Relaxed structures: K2S

In K2S, every S atom was replaced by Se or Te. Each began in the structure of K2S, and the atoms and the lattice relaxed within its symmetry.

K2S (Fm-3m), relaxed in PBE (Quantum ESPRESSO):
{"group": "Fm-3m", "cell": {"a": 7.435}, "sites": [["K", "8c", 0.25, 0.25, 0.25], ["S", "4a", 0, 0, 0]]}

K2Se (Fm-3m), relaxed in PBE (Quantum ESPRESSO):
{"group": "Fm-3m", "cell": {"a": 7.718}, "sites": [["K", "8c", 0.25, 0.25, 0.25], ["Se", "4a", 0, 0, 0]]}

K2Se (Fm-3m), held on the lattice of K2S, relaxed in PBE (Quantum ESPRESSO):
{"group": "Fm-3m", "cell": {"a": 7.435}, "sites": [["K", "8c", 0.25, 0.25, 0.25], ["Se", "4a", 0, 0, 0]]}
